Computed properties of Ba2HfCrO6 (P4/mmm)

This crystal was derived from Ba2TiMnO6 (P4/mmm; itself made from SrTiO3 by substitution) by replacing Ti by Hf, then replacing Mn by Cr.

How was it computed?
PBE: plane-wave DFT (VASP), gave the structure
SevenNet-l3i5: machine-learned potential, relaxed for itself

Computing times, on virtual CPUs of a shared server
Method | k-points | One run
PBE (VASP) | 7×7×4 | 3.3 min on 2 CPUs
HSEsol (VASP) | 4×4×2 | 29 min on 16 CPUs
SevenNet-l3i5 | n/a | under 1 s on 1 CPU
One run is the wall time to compute the 10-atom cell from scratch, at fixed geometry with those k-points, plus any analysis of its bands, orbitals and charges, which differs between methods.

A machine-learned potential finds that this structure, once disturbed, distorts and gains at least 8 meV per atom. The density of states is a broadened average over interpolated bands, and can be 20% or more from the value at the Fermi level itself. PBE often misses the gap of magnetic compounds like this one. Bulk Ba2HfCrO6 was computed with parallel spins. At its relaxed geometry under PBE, one antiparallel start ends about 70 meV per magnetic atom higher, and no other order was tried.

What does the calculation predict?
Formation energy (eV/atom): PBE gives −2.806
Spin moment per atom (μB): PBE gives 0.20
Volume per atom (Å³): PBE gives 13.67, SevenNet-l3i5 gives 13.89
Bulk modulus (GPa): SevenNet-l3i5 gives 154
Density of states at E_F (states/eV per atom): PBE gives 0.39

It has no band gap in PBE, and the states at the Fermi level are mainly Cr d and O p.

What is known of its stability?
At 0 K, SevenNet-l3i5 finds it unstable, with imaginary vibration at the zone centre (down to 268i cm⁻¹).

Where are the atoms?
{"space_group": "P4/mmm (No. 123)", "abc_angstrom": [4.11, 4.11, 8.092], "angles": [90, 90, 90], "sites": [["O", "2f", 0, 0.5, 0], ["O", "2h", 0.5, 0.5, 0.237], ["O", "2e", 0, 0.5, 0.5], ["Hf", "1d", 0.5, 0.5, 0.5], ["Cr", "1c", 0.5, 0.5, 0], ["Ba", "2g", 0, 0, 0.2368]]}